Orthorhombic MgZr3O from first principles

The starting structure is a calculated one from the Alexandria database (agm002231404).

Method
Structure relaxed by r2SCAN in our DFT code. Relaxed separately: the hybrid HSE06 (our DFT code), PBEsol (our DFT code) and the machine-learned potential PET-MAD-S 1.6.

Computing times, on virtual CPUs of a shared AMD EPYC server
Method | k-points | One run
r2SCAN (our DFT code) | 11×11×4 | 1.8 min on 1 CPU
PBEsol (our DFT code) | 11×11×4 | 80 s on 1 CPU
TM (VASP) | 11×11×4 | not given
r2SCAN+rVV10 (our DFT code) | 11×11×4 | 69 s on 1 CPU
HSE06 (our DFT code) | 10×10×4 | 48 s on 12 CPUs
PET-MAD-S 1.6 | n/a | under 1 s on 1 CPU
One run is the wall time to compute the 10-atom cell from scratch, at fixed geometry with those k-points, plus any analysis of its bands, orbitals and charges, which differs between methods.

HSE06 tends to make a metal's bands too wide and its moments too large, so a GGA is often nearer to measurement. The density of states is a broadened average over interpolated bands, and can be 20% or more from the value at the Fermi level itself.

Structure
The crystal is orthorhombic (Cmcm). Its primitive cell in extended XYZ format, in Å:
10
Lattice="1.6608 -5.9031 0 1.6608 5.9031 0 0 0 9.4408" pbc="T T T"
O 0 0 0
O 0 0 4.72
Mg 1.661 -2.929 2.36
Mg 1.661 2.929 7.081
Zr 1.661 5.619 2.36
Zr 1.661 -5.619 7.081
Zr 1.661 -1.47 4.953
Zr 1.661 1.47 4.488
Zr 1.661 1.47 0.232
Zr 1.661 -1.47 9.208

Properties
Formation energy (eV/atom): r2SCAN gives −1.140, HSE06 gives −1.089, PBEsol gives −1.101
Volume per atom (Å³): r2SCAN gives 18.51, HSE06 gives 18.34, PBEsol gives 18.06, PET-MAD-S 1.6 gives 18.49
Bulk modulus (GPa): r2SCAN gives 109, PBEsol gives 109, PET-MAD-S 1.6 gives 106
Density of states at E_F (states/eV per atom): r2SCAN gives 0.56, HSE06 gives 0.42, PBEsol gives 0.61
Shear modulus (GPa): r2SCAN gives 68, PBEsol gives 64, PET-MAD-S 1.6 gives 61
Debye temperature from elasticity (K): r2SCAN gives 435, PBEsol gives 419, PET-MAD-S 1.6 gives 411
Highest phonon at Γ (cm⁻¹): PBEsol gives 495, PET-MAD-S 1.6 gives 437

It has no band gap in r2SCAN, and the states at the Fermi level are mainly Zr d. It has none in HSE06 either.

Stability
At 0 K, PBEsol finds no imaginary vibration at the zone centre.